Relaxed structures: RhGe

A uniaxial stress strained RhGe along [100]. Positive strain is tensile. The atoms and the rest of the lattice relaxed, so that the only stress is the imposed one.

RhGe (Pnma), +0.8% uniaxial strain along [100], relaxed in r2SCAN (VASP):
{"group": "Pnma", "cell": {"a": 5.705, "b": 3.294, "c": 6.439}, "sites": [["Ge", "4c", 0.1924, 0.25, 0.5642], ["Rh", "4c", 0.004, 0.25, 0.2035]]}

RhGe (Pnma), +0.8% uniaxial strain along [100], relaxed in PBEsol (VASP):
{"group": "Pnma", "cell": {"a": 5.713, "b": 3.219, "c": 6.457}, "sites": [["Ge", "4c", 0.1922, 0.25, 0.5611], ["Rh", "4c", 0.0045, 0.25, 0.2017]]}

RhGe (Pnma), +1.6% uniaxial strain along [100], relaxed in r2SCAN (VASP):
{"group": "Pnma", "cell": {"a": 5.751, "b": 3.272, "c": 6.439}, "sites": [["Ge", "4c", 0.1927, 0.25, 0.5633], ["Rh", "4c", 0.0038, 0.25, 0.2031]]}

RhGe (Pnma), +1.6% uniaxial strain along [100], relaxed in PBEsol (VASP):
{"group": "Pnma", "cell": {"a": 5.758, "b": 3.201, "c": 6.45}, "sites": [["Ge", "4c", 0.1924, 0.25, 0.5604], ["Rh", "4c", 0.0044, 0.25, 0.2013]]}

RhGe (Pnma), +2.4% uniaxial strain along [100], relaxed in r2SCAN (VASP) (doubtful):
{"group": "Pnma", "cell": {"a": 5.796, "b": 3.251, "c": 6.437}, "sites": [["Ge", "4c", 0.193, 0.25, 0.5624], ["Rh", "4c", 0.0035, 0.25, 0.2027]]}

RhGe (Pnma), +2.4% uniaxial strain along [100], relaxed in PBEsol (VASP):
{"group": "Pnma", "cell": {"a": 5.803, "b": 3.183, "c": 6.44}, "sites": [["Ge", "4c", 0.1926, 0.25, 0.5599], ["Rh", "4c", 0.0042, 0.25, 0.2006]]}

RhGe (Pnma), +2.4% uniaxial strain along [100], other dimensions held, relaxed in r2SCAN (VASP):
{"group": "Pnma", "cell": {"a": 5.796, "b": 3.322, "c": 6.431}, "sites": [["Ge", "4c", 0.194, 0.25, 0.5654], ["Rh", "4c", 0.0032, 0.25, 0.2039]]}

RhGe (Pnma), +2.4% uniaxial strain along [100], other dimensions held, relaxed in PBEsol (VASP):
{"group": "Pnma", "cell": {"a": 5.803, "b": 3.242, "c": 6.457}, "sites": [["Ge", "4c", 0.1935, 0.25, 0.562], ["Rh", "4c", 0.004, 0.25, 0.2019]]}
